Relaxed structures: Hf2CN

The C and N atoms of Hf2CN were arranged in different patterns on the sites that they share. All patterns used one cell of 12 atoms with 6 of these sites, and the atoms and the lattice relaxed.

Hf2CN (C2/m), C2/m order, relaxed in PBE (VASP):
{"group": "C2/m", "cell": {"a": 10.765, "b": 3.248, "c": 9.214, "beta": 115.38}, "sites": [["C", "2a", 0, 0, 0], ["C", "4i", 0.1634, 0.5, 0.8284], ["Hf", "4i", 0.0002, 0, 0.7549], ["Hf", "4i", 0.1649, 0.5, 0.5867], ["Hf", "4i", 0.167, 0.5, 0.0814], ["N", "2c", 0, 0, 0.5], ["N", "4i", 0.1703, 0.5, 0.3398]]}

Hf2CN (Cm), relaxed in PBE (VASP):
{"group": "Cm", "cell": {"a": 10.772, "b": 3.25, "c": 9.187, "beta": 115.26}, "sites": [["C", "2a", 0.1702, 0.5, 0.8385], ["C", "2a", 0.3348, 0, 0.6686], ["C", "2a", 0.3379, 0, 0.1741], ["Hf", "2a", 0.0014, 0, 0.2528], ["Hf", "2a", 0.0028, 0, 0.7558], ["Hf", "2a", 0.1714, 0.5, 0.592], ["Hf", "2a", 0.1728, 0.5, 0.0866], ["Hf", "2a", 0.3349, 0, 0.9199], ["Hf", "2a", 0.3358, 0, 0.422], ["N", "2a", 0.001, 0, 0.5013], ["N", "2a", 0.0045, 0, 0.0081], ["N", "2a", 0.1709, 0.5, 0.3386]]}

Hf2CN (C2/m), R-3m order, relaxed in PBE (VASP):
{"group": "C2/m", "cell": {"a": 5.629, "b": 3.248, "c": 5.631, "beta": 109.56}, "sites": [["C", "2d", 0, 0.5, 0.5], ["Hf", "4i", 0.2489, 0, 0.746], ["N", "2a", 0, 0, 0]]}
